Trigonal Y4PdZn2Al from first principles

The starting structure is a calculated one from the Alexandria database (agm004792592).

r2SCAN: meta-GGA DFT (our DFT code), gave the structure
HSE06: hybrid DFT (our DFT code), at the r2SCAN geometry
PBEsol: plane-wave DFT (our DFT code), relaxed for itself
PET-OMat-S: machine-learned potential, relaxed for itself

Computing times, on virtual CPUs of a shared AMD EPYC server
Method | k-points | One run
r2SCAN (our DFT code) | 9×9×9 | 94 s on 1 CPU
r2SCAN (VASP) | 9×9×9 | not given
PBEsol (our DFT code) | 9×9×9 | 60 s on 1 CPU
r2SCAN+SOC (our DFT code) | 9×9×9 | 92 s on 2 CPUs
HSE06 (our DFT code) | 9×9×9 | 56 s on 16 CPUs
HSEsol (our DFT code) | 9×9×9 | 48 s on 16 CPUs
PET-OMat-S | n/a | under 1 s on 1 CPU
One run is the wall time to compute the 8-atom cell from scratch, at fixed geometry with those k-points, plus any analysis of its bands, orbitals and charges, which differs between methods.

HSE06 tends to make a metal's bands too wide and its moments too large, so a GGA is often nearer to measurement. The density of states is a broadened average over interpolated bands, and can be 20% or more from the value at the Fermi level itself.

Property | Method and value
Formation energy (eV/atom) | r2SCAN gives −0.548, PBEsol gives −0.507, PET-OMat-S gives −0.523
Volume per atom (Å³) | r2SCAN gives 22.51, PBEsol gives 21.75, PET-OMat-S gives 22.73
Bulk modulus (GPa) | PBEsol gives 74, PET-OMat-S gives 67
Density of states at E_F (states/eV per atom) | r2SCAN gives 0.58, HSE06 gives 0.50, PBEsol gives 0.63
Shear modulus (GPa) | PBEsol gives 35, PET-OMat-S gives 29
Debye temperature from elasticity (K) | PBEsol gives 288, PET-OMat-S gives 265
Highest phonon at Γ (cm⁻¹) | PBEsol gives 251, PET-OMat-S gives 240

It has no band gap in r2SCAN. It has none in HSE06 or HSEsol either.

At 0 K, PBEsol finds no imaginary vibration at the zone centre.

data_Y4PdZn2Al
_symmetry_space_group_name_H-M 'R-3m'
_symmetry_Int_Tables_number 166
_cell_length_a 5.036
_cell_length_b 5.036
_cell_length_c 24.602
_cell_angle_alpha 90
_cell_angle_beta 90
_cell_angle_gamma 120
loop_
_atom_site_label
_atom_site_fract_x
_atom_site_fract_y
_atom_site_fract_z
Al1 0 0 0.5
Zn1 0 0 0.2455
Y1 0 0 0.1214
Y2 0 0 0.3721
Pd1 0 0 0